Relaxed structures from a DFT study of O on Si's site in RuSi (P213)

They can include metastable forms and reference structures, such as a clean host or a free molecule. Learned potentials proposed many of the starting structures, and made any amorphous part.

A periodic cell (ORu36Si35), relaxed in r2SCAN:
72
Lattice="0 -4.7051 -9.4102 -9.4102 0 4.7051 -4.7051 9.4102 0" pbc="T T T"
Ru -5.288 2.887 -7.596
Si -2.79 -2.766 -7.475
Si -5.136 0.402 -6.668
Si -5.061 5.149 -6.68
Si -5.131 -4.318 -6.643
Ru -7.633 -0.576 -6.506
Ru -2.94 -0.564 -6.487
Ru -7.633 4.139 -6.477
Ru -6.487 -2.914 -5.301
Ru -1.814 -2.933 -5.268
Ru -11.179 1.764 -5.273
Ru -6.508 1.778 -5.267
Si -4.311 -1.935 -5.101
Si -9 2.748 -5.11
Si -4.304 2.756 -5.136
Si -8.961 -1.988 -5.049
Si -11.358 -0.432 -4.299
Si -6.632 -0.421 -4.346
Si -1.957 -0.431 -4.291
Si -6.656 4.291 -4.293
Ru -8.905 -4.206 -4.201
Si -11.384 4.344 -4.243
Ru -4.122 5.285 -4.167
Ru -8.836 0.521 -4.114
Ru -4.165 0.548 -4.144
Ru -8.877 5.274 -4.123
Ru -10.02 -1.798 -2.897
Ru -5.354 -1.794 -2.858
Ru -9.982 2.871 -2.921
Ru -5.268 2.906 -2.927
Ru -5.286 7.607 -2.9
Si -12.184 1.922 -2.762
Si -7.47 1.919 -2.779
Si -2.766 1.938 -2.786
Si -7.49 6.629 -2.765
O -7.194 -2.511 -2.482
Si -9.816 0.382 -1.925
Si -5.084 0.437 -1.932
Si -9.811 5.033 -1.919
Si -5.116 5.114 -1.95
Ru -7.565 -0.667 -1.762
Ru -2.924 -0.577 -1.798
Ru -12.302 4.106 -1.763
Ru -7.607 4.117 -1.789
Ru -2.915 4.148 -1.805
Ru -11.194 1.755 -0.553
Ru -6.504 1.759 -0.582
Ru -1.811 1.801 -0.583
Ru -11.182 6.523 -0.644
Ru -6.505 6.486 -0.567
Si -9.064 -1.929 -0.393
Si -9.002 2.74 -0.414
Si -4.292 2.755 -0.424
Si -8.947 7.454 -0.38
Si -4.308 7.499 -0.393
Si -11.337 4.294 0.418
Si -6.642 4.284 0.407
Si -6.609 9.008 0.401
Si -6.636 -0.394 0.463
Ru -8.858 5.234 0.546
Ru -4.14 5.271 0.544
Ru -8.851 0.534 0.556
Ru -4.146 0.541 0.559
Ru -9.972 2.891 1.786
Ru -5.27 2.9 1.762
Ru -9.968 7.571 1.775
Si -7.474 1.928 1.931
Si -12.175 6.631 1.936
Si -7.488 6.639 1.933
Si -9.809 0.389 2.804
Si -9.825 5.08 2.775
Ru -12.293 8.824 2.907

A periodic cell (ORu80Si79), relaxed in r2SCAN:
160
Lattice="4.7051 9.4102 9.4102 9.4102 -4.7051 9.4102 4.7051 9.4102 -9.4102" pbc="T T T"
Ru 6.515 8.821 -6.468
Si 5.115 7.471 -5.131
Si 7.487 9.014 -4.291
Ru 5.292 10.003 -4.156
Si 7.476 13.746 -4.228
Ru 5.27 5.278 -4.142
Ru 4.15 7.641 -2.926
Ru 8.85 7.624 -2.915
Ru 8.842 12.316 -2.915
Si 6.65 6.649 -2.771
Si 6.643 11.355 -2.763
Si 4.29 5.124 -1.952
Si 9.003 5.118 -1.93
Si 8.997 9.819 -1.93
Si 9.006 14.531 -1.92
Ru 6.494 4.146 -1.784
Ru 6.498 8.854 -1.792
Ru 11.195 8.858 -1.793
Ru 2.935 1.811 -0.585
Ru 7.621 6.498 -0.564
Ru 12.312 6.521 -0.564
Ru 7.623 11.201 -0.562
Si 5.113 2.784 -0.395
Si 5.126 7.478 -0.416
Si 9.831 7.471 -0.409
Si 9.826 12.177 -0.402
Si 2.79 4.312 0.356
Si 7.482 4.299 0.41
Si 12.214 4.312 0.417
Si 7.472 9.001 0.415
Si 12.174 8.984 0.416
Si 7.473 13.708 0.422
Ru 0.508 0.51 0.514
Ru 5.264 5.264 0.559
Ru 9.978 5.271 0.57
Ru 5.268 9.975 0.566
Ru 9.976 9.977 0.564
Ru 9.977 14.682 0.57
Ru 8.842 2.921 1.795
Ru 4.065 2.951 1.849
Ru 4.144 7.618 1.792
Ru 8.843 7.623 1.789
Ru 13.524 7.644 1.815
Ru 8.845 12.327 1.794
Ru 8.842 17.017 1.82
Si 6.641 1.941 1.944
Si 6.648 6.649 1.936
Si 11.346 6.654 1.943
Si 11.352 11.342 1.948
Si 6.643 11.35 1.944
Si 11.349 16.05 1.952
O 2.224 2.228 2.23
Si 13.768 5.168 2.733
Si 4.308 0.353 2.792
Si 9.003 5.12 2.771
Si 4.333 5.176 2.776
Si 8.99 9.826 2.768
Si 13.716 9.821 2.788
Si 8.999 14.533 2.771
Ru 6.488 4.14 2.908
Ru 11.197 4.139 2.921
Ru 6.491 8.845 2.923
Ru 11.179 8.856 2.931
Ru 11.201 13.545 2.92
Ru 2.947 1.846 4.07
Ru 7.613 1.792 4.145
Ru 7.619 6.491 4.141
Ru 12.314 6.489 4.144
Ru 7.618 11.196 4.144
Ru 12.319 1.784 4.154
Ru 12.326 11.196 4.152
Ru 12.34 15.885 4.152
Si 5.173 2.773 4.337
Si 9.825 2.767 4.296
Si 5.118 7.481 4.307
Si 9.822 7.466 4.296
Si 14.465 7.498 4.316
Si 9.822 12.174 4.292
Si 14.521 12.185 4.303
Si 7.474 -0.414 5.13
Si 7.48 4.295 5.123
Si 12.179 4.293 5.108
Si 7.47 8.996 5.131
Si 12.158 8.995 5.13
Si 7.464 13.702 5.123
Si 12.173 13.697 5.126
Ru 5.258 0.561 5.262
Ru 9.965 0.563 5.27
Ru 5.268 5.267 5.275
Ru 9.97 5.261 5.271
Ru 5.268 9.975 5.28
Ru 9.968 9.975 5.282
Ru 14.673 9.971 5.269
Ru 14.687 14.674 5.281
Ru 8.844 -1.789 6.498
Ru 8.844 2.911 6.499
Ru 4.142 7.621 6.503
Ru 8.855 7.611 6.494
Ru 13.538 7.633 6.513
Ru 8.853 12.338 6.482
Ru 13.551 12.324 6.505
Si 11.352 1.945 6.633
Si 6.652 11.348 6.646
Si 6.65 -2.764 6.652
Si 6.65 1.926 6.658
Si 6.648 6.642 6.654
Si 11.334 6.647 6.654
Si 11.341 11.353 6.654
Si 16.052 11.356 6.66
Si 8.998 0.4 7.481
Si 8.996 5.114 7.477
Si 13.705 5.131 7.464
Si 8.979 9.818 7.476
Si 13.697 9.833 7.485
Ru 11.192 -0.565 7.615
Ru 6.495 4.131 7.63
Ru 11.198 4.139 7.622
Ru 6.52 8.838 7.614
Ru 15.905 8.85 7.625
Ru 11.184 8.854 7.646
Ru 15.908 13.553 7.636
Ru 12.336 1.802 8.838
Ru 7.622 6.487 8.849
Ru 7.638 1.778 8.861
Ru 12.323 6.493 8.851
Ru 12.319 11.205 8.859
Ru 17.038 11.201 8.856
Si 9.836 2.756 9.007
Si 5.116 7.508 9.023
Si 9.808 7.471 9.002
Si 14.525 7.474 9.004
Si 14.531 12.181 9.008
Si 9.872 -1.976 9.069
Si 7.474 4.29 9.833
Si 12.177 4.293 9.825
Si 12.163 9.004 9.841
Si 7.432 9.063 9.878
Ru 10.002 0.545 10.003
Ru 9.975 5.26 9.978
Ru 9.952 10 10.003
Ru 14.677 9.979 9.979
Ru 8.852 2.906 11.209
Ru 8.845 7.61 11.196
Ru 13.55 7.622 11.202
Si 11.352 1.938 11.354
Si 11.351 6.635 11.352
Si 16.056 11.353 11.357
Si 8.999 5.112 12.179
Si 13.704 5.117 12.183
Si 13.704 9.824 12.182
Ru 11.201 4.136 12.337
Ru 11.208 8.838 12.337
Ru 15.902 8.845 12.331
Ru 11.254 -0.637 12.365
Ru 12.317 1.785 13.555
Ru 12.33 6.49 13.555
Si 9.828 7.456 13.704
Si 14.529 7.47 13.711
Si 12.183 4.295 14.542
Si 13.721 5.111 16.926

A periodic cell (ORu36Si35), relaxed in HSE06:
72
Lattice="0 -4.7051 -9.4102 -9.4102 0 4.7051 -4.7051 9.4102 0" pbc="T T T"
Ru -5.295 2.896 -7.611
Si -2.784 -2.764 -7.465
Si -5.131 0.4 -6.667
Si -5.049 5.152 -6.693
Si -5.128 -4.323 -6.642
Ru -7.642 -0.589 -6.492
Ru -2.954 -0.578 -6.474
Ru -7.65 4.121 -6.469
Ru -6.467 -2.923 -5.31
Ru -1.797 -2.944 -5.275
Ru -11.168 1.75 -5.284
Ru -6.498 1.764 -5.274
Si -4.308 -1.945 -5.099
Si -9.007 2.741 -5.106
Si -4.309 2.749 -5.131
Si -8.961 -2.002 -5.04
Si -11.362 -0.431 -4.307
Si -6.641 -0.414 -4.35
Si -1.954 -0.429 -4.299
Si -6.66 4.29 -4.304
Ru -8.914 -4.216 -4.211
Si -11.399 4.351 -4.247
Ru -4.118 5.29 -4.151
Ru -8.826 0.531 -4.109
Ru -4.151 0.553 -4.125
Ru -8.865 5.279 -4.112
Ru -10.03 -1.779 -2.91
Ru -5.359 -1.773 -2.866
Ru -9.989 2.893 -2.928
Ru -5.281 2.92 -2.936
Ru -5.292 7.622 -2.915
Si -12.178 1.925 -2.759
Si -7.469 1.924 -2.777
Si -2.76 1.942 -2.78
Si -7.482 6.633 -2.763
O -7.177 -2.487 -2.468
Si -5.112 5.113 -1.951
Si -9.814 0.382 -1.933
Si -5.081 0.442 -1.931
Si -9.808 5.036 -1.928
Ru -2.935 -0.586 -1.792
Ru -12.318 4.089 -1.754
Ru -7.624 4.108 -1.779
Ru -2.93 4.132 -1.797
Ru -7.576 -0.672 -1.749
Ru -11.165 6.518 -0.656
Ru -11.186 1.741 -0.566
Ru -6.499 1.751 -0.588
Ru -1.807 1.78 -0.589
Ru -6.495 6.472 -0.577
Si -9.062 -1.939 -0.388
Si -9.01 2.739 -0.41
Si -4.295 2.754 -0.417
Si -8.946 7.455 -0.379
Si -4.307 7.489 -0.392
Si -11.347 4.294 0.411
Si -6.647 4.288 0.404
Si -6.616 9.007 0.4
Si -6.636 -0.392 0.461
Ru -8.829 0.544 0.564
Ru -4.135 0.554 0.572
Ru -8.847 5.255 0.556
Ru -4.13 5.277 0.562
Ru -9.987 2.906 1.77
Ru -5.284 2.914 1.753
Ru -9.976 7.585 1.76
Si -7.472 1.935 1.939
Si -12.17 6.631 1.944
Si -7.481 6.642 1.942
Si -9.805 0.392 2.794
Si -9.822 5.075 2.773
Ru -12.311 8.812 2.906

A periodic cell (ORu36Si35), relaxed in DD-RSH-CAM:
72
Lattice="0 -4.7051 -9.4102 -9.4102 0 4.7051 -4.7051 9.4102 0" pbc="T T T"
Ru -5.291 2.89 -7.606
Si -2.786 -2.764 -7.468
Si -5.133 0.401 -6.668
Si -5.052 5.151 -6.691
Si -5.13 -4.321 -6.642
Ru -7.638 -0.582 -6.497
Ru -2.948 -0.571 -6.478
Ru -7.643 4.13 -6.471
Ru -6.474 -2.92 -5.308
Ru -1.804 -2.941 -5.27
Ru -11.171 1.754 -5.279
Ru -6.503 1.769 -5.269
Si -4.309 -1.941 -5.1
Si -9.005 2.744 -5.107
Si -4.308 2.752 -5.133
Si -8.962 -1.997 -5.042
Si -11.361 -0.432 -4.304
Si -6.638 -0.417 -4.349
Si -1.955 -0.43 -4.296
Si -6.658 4.29 -4.299
Ru -8.913 -4.215 -4.212
Si -11.395 4.349 -4.246
Ru -4.119 5.288 -4.158
Ru -8.829 0.527 -4.112
Ru -4.157 0.551 -4.133
Ru -8.87 5.277 -4.116
Ru -10.029 -1.785 -2.905
Ru -5.358 -1.782 -2.86
Ru -9.986 2.883 -2.924
Ru -5.277 2.914 -2.932
Ru -5.289 7.616 -2.909
Si -12.18 1.924 -2.76
Si -7.47 1.922 -2.776
Si -2.763 1.941 -2.781
Si -7.486 6.633 -2.763
O -7.182 -2.493 -2.471
Si -5.113 5.113 -1.951
Si -9.815 0.382 -1.93
Si -5.082 0.44 -1.931
Si -9.809 5.034 -1.926
Ru -7.569 -0.671 -1.755
Ru -2.928 -0.581 -1.796
Ru -12.311 4.094 -1.757
Ru -7.617 4.113 -1.783
Ru -2.923 4.139 -1.8
Ru -11.172 6.521 -0.653
Ru -11.189 1.745 -0.559
Ru -6.502 1.755 -0.584
Ru -1.81 1.787 -0.585
Ru -6.5 6.477 -0.572
Si -9.064 -1.935 -0.391
Si -9.008 2.74 -0.411
Si -4.294 2.756 -0.419
Si -8.946 7.456 -0.381
Si -4.307 7.492 -0.393
Si -11.343 4.293 0.414
Si -6.645 4.286 0.405
Si -6.614 9.006 0.4
Si -6.635 -0.394 0.462
Ru -8.852 5.248 0.55
Ru -8.837 0.539 0.559
Ru -4.14 0.548 0.566
Ru -4.134 5.274 0.554
Ru -9.982 2.899 1.776
Ru -5.278 2.908 1.758
Ru -9.972 7.578 1.767
Si -7.473 1.933 1.937
Si -12.171 6.631 1.941
Si -7.484 6.642 1.94
Si -9.807 0.392 2.796
Si -9.822 5.076 2.773
Ru -12.303 8.818 2.904
